Relaxed structures: HfMoSn2S8

Biaxial strain was applied to HfMoSn2S8 in the (001) plane. Positive strain is tensile. Indices refer to the conventional cell of the ordered crystal (C2/m). The atoms and the rest of the lattice relaxed, so that the only stress is the imposed one.

HfMoSn2S8 (C2/m), relaxed in PBEsol (VASP):
{"group": "C2/m", "cell": {"a": 12.48, "b": 7.367, "c": 6.935, "beta": 123.05}, "sites": [["Hf", "2a", 0, 0, 0], ["Mo", "2c", 0, 0, 0.5], ["S", "4i", 0.2293, 0, 0.7374], ["S", "4i", 0.2427, 0, 0.2271], ["S", "8j", 0.0009, 0.2391, 0.262], ["Sn", "4f", 0.25, 0.25, 0.5]]}

HfMoSn2S8 (C2/m), -0.8% biaxial strain in the (001) plane, relaxed in r2SCAN (VASP):
{"group": "C2/m", "cell": {"a": 12.504, "b": 7.356, "c": 7.076, "beta": 123.01}, "sites": [["Hf", "2a", 0, 0, 0], ["Mo", "2c", 0, 0, 0.5], ["S", "4i", 0.2308, 0, 0.7323], ["S", "4i", 0.2428, 0, 0.2326], ["S", "8j", 0.0022, 0.2379, 0.2632], ["Sn", "4f", 0.25, 0.25, 0.5]]}

HfMoSn2S8 (C2/m), -0.8% biaxial strain in the (001) plane, relaxed in PBEsol (VASP):
{"group": "C2/m", "cell": {"a": 12.38, "b": 7.308, "c": 6.935, "beta": 122.74}, "sites": [["Hf", "2a", 0, 0, 0], ["Mo", "2c", 0, 0, 0.5], ["S", "4i", 0.23, 0, 0.7384], ["S", "4i", 0.2436, 0, 0.2264], ["S", "8j", 0.0005, 0.2409, 0.2618], ["Sn", "4f", 0.25, 0.25, 0.5]]}

HfMoSn2S8 (C2/m), +0.8% biaxial strain in the (001) plane, relaxed in r2SCAN (VASP):
{"group": "C2/m", "cell": {"a": 12.706, "b": 7.474, "c": 7.079, "beta": 123.62}, "sites": [["Hf", "2a", 0, 0, 0], ["Mo", "2c", 0, 0, 0.5], ["S", "4i", 0.2294, 0, 0.7306], ["S", "4i", 0.2411, 0, 0.234], ["S", "8j", 0.003, 0.2343, 0.2635], ["Sn", "4f", 0.25, 0.25, 0.5]]}

HfMoSn2S8 (C2/m), +0.8% biaxial strain in the (001) plane, relaxed in PBEsol (VASP):
{"group": "C2/m", "cell": {"a": 12.58, "b": 7.426, "c": 6.935, "beta": 123.35}, "sites": [["Hf", "2a", 0, 0, 0], ["Mo", "2c", 0, 0, 0.5], ["S", "4i", 0.2285, 0, 0.7364], ["S", "4i", 0.2418, 0, 0.228], ["S", "8j", 0.0014, 0.2372, 0.2622], ["Sn", "4f", 0.25, 0.25, 0.5]]}

HfMoSn2S8 (C2/m), +1.6% biaxial strain in the (001) plane, relaxed in r2SCAN (VASP):
{"group": "C2/m", "cell": {"a": 12.735, "b": 7.534, "c": 7.081, "beta": 123.43}, "sites": [["Hf", "2a", 0, 0, 0], ["Mo", "2c", 0, 0, 0.5], ["S", "4i", 0.2286, 0, 0.7274], ["S", "4i", 0.2403, 0, 0.2458], ["S", "8j", 0.0034, 0.2326, 0.7431], ["Sn", "4e", 0.25, 0.25, 0]]}

HfMoSn2S8 (C2/m), +1.6% biaxial strain in the (001) plane, relaxed in PBEsol (VASP):
{"group": "C2/m", "cell": {"a": 12.58, "b": 7.485, "c": 6.934, "beta": 122.96}, "sites": [["Hf", "2a", 0, 0, 0], ["Mo", "2c", 0, 0, 0.5], ["S", "4i", 0.2278, 0, 0.72], ["S", "4i", 0.2409, 0, 0.253], ["S", "8j", 0.0018, 0.2355, 0.7413], ["Sn", "4e", 0.25, 0.25, 0]]}

HfMoSn2S8 (C2/m), +1.6% biaxial strain in the (001) plane, other dimensions held, relaxed in r2SCAN (VASP):
{"group": "C2/m", "cell": {"a": 12.807, "b": 7.534, "c": 7.111, "beta": 123.72}, "sites": [["Hf", "2a", 0, 0, 0], ["Mo", "2c", 0, 0, 0.5], ["S", "4i", 0.2281, 0, 0.7283], ["S", "4i", 0.2399, 0, 0.2347], ["S", "8j", 0.0037, 0.2321, 0.2643], ["Sn", "4f", 0.25, 0.25, 0.5]]}

HfMoSn2S8 (C2/m), +1.6% biaxial strain in the (001) plane, other dimensions held, relaxed in PBEsol (VASP):
{"group": "C2/m", "cell": {"a": 12.653, "b": 7.485, "c": 6.968, "beta": 123.28}, "sites": [["Hf", "2a", 0, 0, 0], ["Mo", "2c", 0, 0, 0.5], ["S", "4i", 0.2273, 0, 0.7207], ["S", "4i", 0.2405, 0, 0.2521], ["S", "8j", 0.0022, 0.2348, 0.7414], ["Sn", "4e", 0.25, 0.25, 0]]}
